Ca4Ga2N (I41/amd)

The starting structure is a calculated one, made by putting other elements into a structure from the Materials Project or the Crystallography Open Database and relaxing it with the learned potential PET-OMat.

The DFT code relaxed the cell in PBEsol, with the DFT code's soft PAW datasets, plane waves to 420 eV, Gaussian smearing of 0.1 eV. That geometry also served for the hybrid HSE06. A copy was also relaxed with the machine-learned potential PET-OMAD-S.

Computing times, on virtual CPUs of a shared AMD EPYC server
Method | k-points | One run
PBEsol | 7×7×7 | 1.7 min on 1 CPU
r2SCAN | 7×7×7 | 81 s on 1 CPU
HSE06 | 7×7×7 | 94 s on 16 CPUs
HISS | 7×7×7 | 92 s on 16 CPUs
PET-OMAD-S | n/a | under 1 s on 1 CPU
One run is the wall time to compute the 14-atom cell from scratch, at fixed geometry with those k-points, plus any analysis of its bands, orbitals and charges, which differs between methods.

HSE06 tends to make a metal's bands too wide and its moments too large, so a GGA is often nearer to measurement. The density of states is a broadened average over interpolated bands, and can be 20% or more from the value at the Fermi level itself.

The crystal is tetragonal (I41/amd). Its primitive cell in fractional coordinates:
a, b, c = 4.741, 4.741, 14.348 Å; α, β, γ = 99.51°, 80.49°, 90°
N 0.25 0.25 0.5
N 0.5 0.5 0
Ca 0.7492 0.2508 0.5016
Ca 0.0008 0.4992 0.9984
Ca 0.4992 0.0008 0.0016
Ca 0.2508 0.7492 0.4984
Ca 0.4165 0.5835 0.1669
Ca 0.3335 0.1665 0.3331
Ca 0.1665 0.3335 0.6669
Ca 0.5835 0.4165 0.8331
Ga 0.9077 0.0923 0.1847
Ga 0.8423 0.6577 0.3153
Ga 0.6577 0.8423 0.6847
Ga 0.0923 0.9077 0.8153

At 0 K, PBEsol finds no imaginary vibration at the zone centre, though PET-OMAD-S finds it unstable, with imaginary vibration in a supercell of 56 atoms (down to 41i cm⁻¹).

Formation energy (eV/atom): PBEsol gives −0.642, PET-OMAD-S gives −0.651
Volume per atom (Å³): PBEsol gives 22.40, PET-OMAD-S gives 22.39
Bulk modulus (GPa): PBEsol gives 49, PET-OMAD-S gives 46
Density of states within 0.4 eV of E_F (states/eV per atom): PBEsol gives 0.38, HSE06 gives 0.28

It has no band gap in PBEsol. It has none in HSE06 or HISS either.